Relaxed structures: Ta2Si

In Ta2Si, one Ta atom in 16 was replaced by Pd or Pt. All runs used one cell of 24 atoms, in which the atoms and the lattice relaxed.

Ta2Si (I4/mcm), relaxed in r2SCAN+D3(BJ)+SOC:
{"group": "I4/mcm", "cell": {"a": 6.139, "c": 5.027}, "sites": [["Si", "4a", 0, 0, 0.25], ["Ta", "8h", 0.1632, 0.3368, 0.5]]}

Pd substituting for Ta in Ta2Si (I4/mcm), 1 in 16, relaxed in r2SCAN:
{"group": "Imm2", "cell": {"a": 8.727, "b": 10.066, "c": 8.694}, "sites": [["Pd", "2a", 0, 0, 0.6697], ["Si", "8e", 0.2475, 0.1255, 0.7479], ["Si", "8e", 0.2494, 0.1252, 0.2503], ["Ta", "2a", 0, 0, 0.3463], ["Ta", "2b", 0, 0.5, 0.3333], ["Ta", "2b", 0, 0.5, 0.6625], ["Ta", "4c", 0.1594, 0.5, 0.997], ["Ta", "4c", 0.1635, 0, 0.0033], ["Ta", "4d", 0, 0.2479, 0.1644], ["Ta", "4d", 0, 0.2524, 0.8366], ["Ta", "8e", 0.162, 0.2507, 0.4982]]}

Pd substituting for Ta in Ta2Si (I4/mcm), 1 in 16, relaxed in PBEsol:
{"group": "Imm2", "cell": {"a": 8.683, "b": 10.04, "c": 8.653}, "sites": [["Pd", "2a", 0, 0, 0.6681], ["Si", "8e", 0.2476, 0.1252, 0.7481], ["Si", "8e", 0.2495, 0.1253, 0.2503], ["Ta", "2a", 0, 0, 0.3465], ["Ta", "2b", 0, 0.5, 0.3342], ["Ta", "2b", 0, 0.5, 0.6621], ["Ta", "4c", 0.1589, 0.5, 0.9971], ["Ta", "4c", 0.163, 0, 0.0032], ["Ta", "4d", 0, 0.2482, 0.1639], ["Ta", "4d", 0, 0.252, 0.8369], ["Ta", "8e", 0.1615, 0.2505, 0.4983]]}

Pd substituting for Ta in Ta2Si (I4/mcm), 1 in 16, relaxed in r2SCAN+D3(BJ)+SOC:
{"group": "Imm2", "cell": {"a": 8.683, "b": 10.022, "c": 8.655}, "sites": [["Pd", "2a", 0, 0, 0.6699], ["Si", "8e", 0.2475, 0.1254, 0.7478], ["Si", "8e", 0.2494, 0.1252, 0.2504], ["Ta", "2a", 0, 0, 0.3467], ["Ta", "2b", 0, 0.5, 0.3336], ["Ta", "2b", 0, 0.5, 0.662], ["Ta", "4c", 0.1594, 0.5, 0.9971], ["Ta", "4c", 0.1632, 0, 0.0032], ["Ta", "4d", 0, 0.2479, 0.164], ["Ta", "4d", 0, 0.2523, 0.8369], ["Ta", "8e", 0.1618, 0.2507, 0.4981]]}

Pd substituting for Ta in Ta2Si (I4/mcm), 1 in 16, relaxed in HSE06:
{"group": "Imm2", "cell": {"a": 8.73, "b": 10.064, "c": 8.687}, "sites": [["Pd", "2a", 0, 0, 0.6714], ["Si", "8e", 0.2474, 0.1257, 0.7476], ["Si", "8e", 0.2494, 0.1252, 0.2504], ["Ta", "2a", 0, 0, 0.3465], ["Ta", "2b", 0, 0.5, 0.332], ["Ta", "2b", 0, 0.5, 0.663], ["Ta", "4c", 0.16, 0.5, 0.9968], ["Ta", "4c", 0.1641, 0, 0.0034], ["Ta", "4d", 0, 0.2475, 0.1653], ["Ta", "4d", 0, 0.253, 0.8362], ["Ta", "8e", 0.1625, 0.2509, 0.498]]}

Pt substituting for Ta in Ta2Si (I4/mcm), 1 in 16, relaxed in r2SCAN:
{"group": "Imm2", "cell": {"a": 8.721, "b": 10.065, "c": 8.692}, "sites": [["Pt", "2a", 0, 0, 0.6708], ["Si", "8e", 0.248, 0.1259, 0.7482], ["Si", "8e", 0.2494, 0.1251, 0.2502], ["Ta", "2a", 0, 0, 0.3469], ["Ta", "2b", 0, 0.5, 0.3324], ["Ta", "2b", 0, 0.5, 0.6618], ["Ta", "4c", 0.1598, 0.5, 0.9971], ["Ta", "4c", 0.1635, 0, 0.0033], ["Ta", "4d", 0, 0.2475, 0.1641], ["Ta", "4d", 0, 0.2532, 0.8364], ["Ta", "8e", 0.1623, 0.2505, 0.4981]]}

Pt substituting for Ta in Ta2Si (I4/mcm), 1 in 16, relaxed in PBEsol:
{"group": "Imm2", "cell": {"a": 8.68, "b": 10.038, "c": 8.651}, "sites": [["Pt", "2a", 0, 0, 0.6687], ["Si", "8e", 0.2484, 0.1257, 0.7485], ["Si", "8e", 0.2495, 0.1251, 0.2502], ["Ta", "2a", 0, 0, 0.3469], ["Ta", "2b", 0, 0.5, 0.3335], ["Ta", "2b", 0, 0.5, 0.6616], ["Ta", "4c", 0.1592, 0.5, 0.9972], ["Ta", "4c", 0.163, 0, 0.0032], ["Ta", "4d", 0, 0.2477, 0.1635], ["Ta", "4d", 0, 0.2525, 0.8366], ["Ta", "8e", 0.1618, 0.2503, 0.4984]]}

Pt substituting for Ta in Ta2Si (I4/mcm), 1 in 16, relaxed in r2SCAN+D3(BJ)+SOC:
{"group": "Imm2", "cell": {"a": 8.677, "b": 10.021, "c": 8.651}, "sites": [["Pt", "2a", 0, 0, 0.671], ["Si", "8e", 0.2482, 0.1258, 0.7482], ["Si", "8e", 0.2494, 0.1251, 0.2503], ["Ta", "2a", 0, 0, 0.3472], ["Ta", "2b", 0, 0.5, 0.3328], ["Ta", "2b", 0, 0.5, 0.6614], ["Ta", "4c", 0.1597, 0.5, 0.9972], ["Ta", "4c", 0.1631, 0, 0.0032], ["Ta", "4d", 0, 0.2474, 0.1636], ["Ta", "4d", 0, 0.2528, 0.8365], ["Ta", "8e", 0.1622, 0.2505, 0.4981]]}

Pt substituting for Ta in Ta2Si (I4/mcm), 1 in 16, relaxed in HSE06:
{"group": "Imm2", "cell": {"a": 8.723, "b": 10.063, "c": 8.684}, "sites": [["Pt", "2a", 0, 0, 0.6732], ["Si", "8e", 0.2479, 0.1262, 0.748], ["Si", "8e", 0.2494, 0.125, 0.2502], ["Ta", "2a", 0, 0, 0.347], ["Ta", "2b", 0, 0.5, 0.3308], ["Ta", "2b", 0, 0.5, 0.6621], ["Ta", "4c", 0.1607, 0.5, 0.997], ["Ta", "4c", 0.164, 0, 0.0034], ["Ta", "4d", 0, 0.247, 0.1649], ["Ta", "4d", 0, 0.2541, 0.8361], ["Ta", "8e", 0.1628, 0.2506, 0.4979]]}

Pt substituting for Ta in Ta2Si (I4/mcm), 1 in 16, relaxed in HISS:
{"group": "Imm2", "cell": {"a": 8.701, "b": 10.022, "c": 8.662}, "sites": [["Pt", "2a", 0, 0, 0.6747], ["Si", "8e", 0.2478, 0.1264, 0.7478], ["Si", "8e", 0.2495, 0.125, 0.2502], ["Ta", "2a", 0, 0, 0.3471], ["Ta", "2b", 0, 0.5, 0.3302], ["Ta", "2b", 0, 0.5, 0.6621], ["Ta", "4c", 0.1611, 0.5, 0.997], ["Ta", "4c", 0.1641, 0, 0.0034], ["Ta", "4d", 0, 0.2469, 0.1652], ["Ta", "4d", 0, 0.2544, 0.8361], ["Ta", "8e", 0.1631, 0.2508, 0.4977]]}
